Relaxed structures: Ti2VCN2

A uniaxial stress strained Ti2VCN2 along [0001]. Positive strain is tensile. Indices refer to the conventional cell of the ordered crystal (P-3m1). The atoms and the rest of the lattice relaxed, so that the only stress is the imposed one.

Ti2VCN2 (P-3m1), -1.6% uniaxial strain along [0001], relaxed in PBE (VASP) (doubtful):
{"group": "P-3m1", "cell": {"a": 3.006, "c": 7.207}, "sites": [["C", "1b", 0, 0, 0.5], ["N", "2d", "1/3", "2/3", 0.8408], ["Ti", "2d", "1/3", "2/3", 0.3288], ["V", "1a", 0, 0, 0]]}

Ti2VCN2 (P-3m1), -0.8% uniaxial strain along [0001], relaxed in PBE (VASP) (doubtful):
{"group": "P-3m1", "cell": {"a": 3.0, "c": 7.266}, "sites": [["C", "1b", 0, 0, 0.5], ["N", "2d", "1/3", "2/3", 0.8407], ["Ti", "2d", "1/3", "2/3", 0.3292], ["V", "1a", 0, 0, 0]]}

Ti2VCN2 (P-3m1), +0.8% uniaxial strain along [0001], relaxed in PBE (VASP) (doubtful):
{"group": "P-3m1", "cell": {"a": 2.988, "c": 7.383}, "sites": [["C", "1b", 0, 0, 0.5], ["N", "2d", "1/3", "2/3", 0.8405], ["Ti", "2d", "1/3", "2/3", 0.3299], ["V", "1a", 0, 0, 0]]}

Ti2VCN2 (P-3m1), +1.6% uniaxial strain along [0001], relaxed in PBE (VASP) (doubtful):
{"group": "P-3m1", "cell": {"a": 2.982, "c": 7.442}, "sites": [["C", "1b", 0, 0, 0.5], ["N", "2d", "1/3", "2/3", 0.8405], ["Ti", "2d", "1/3", "2/3", 0.3303], ["V", "1a", 0, 0, 0]]}

Ti2VCN2 (P-3m1), +1.6% uniaxial strain along [0001], other dimensions held, relaxed in PBE (VASP) (doubtful):
{"group": "P-3m1", "cell": {"a": 2.994, "c": 7.442}, "sites": [["C", "1b", 0, 0, 0.5], ["N", "2d", "1/3", "2/3", 0.8405], ["Ti", "2d", "1/3", "2/3", 0.3302], ["V", "1a", 0, 0, 0]]}
